Relaxed structures: Zr

In pure Zr, every Zr atom was replaced by Ti or Ta. Each began in the structure of Zr, and the atoms and the lattice relaxed within its symmetry.

Zr (Fm-3m), relaxed in revPBE (GPAW):
{"group": "Fm-3m", "cell": {"a": 4.551}, "sites": [["Zr", "4a", 0, 0, 0]]}

Ti (Fm-3m), relaxed in revPBE (GPAW):
{"group": "Fm-3m", "cell": {"a": 4.136}, "sites": [["Ti", "4a", 0, 0, 0]]}

Ti (Fm-3m), relaxed in PBE (CP2K):
{"group": "Fm-3m", "cell": {"a": 4.123}, "sites": [["Ti", "4a", 0, 0, 0]]}

Ta (Fm-3m), unstable to distortion according to a learned potential, relaxed in PBEsol (ABINIT):
{"group": "Fm-3m", "cell": {"a": 4.177}, "sites": [["Ta", "4a", 0, 0, 0]]}

Ta (Fm-3m), unstable to distortion according to a learned potential, relaxed in revPBE (GPAW):
{"group": "Fm-3m", "cell": {"a": 4.241}, "sites": [["Ta", "4a", 0, 0, 0]]}
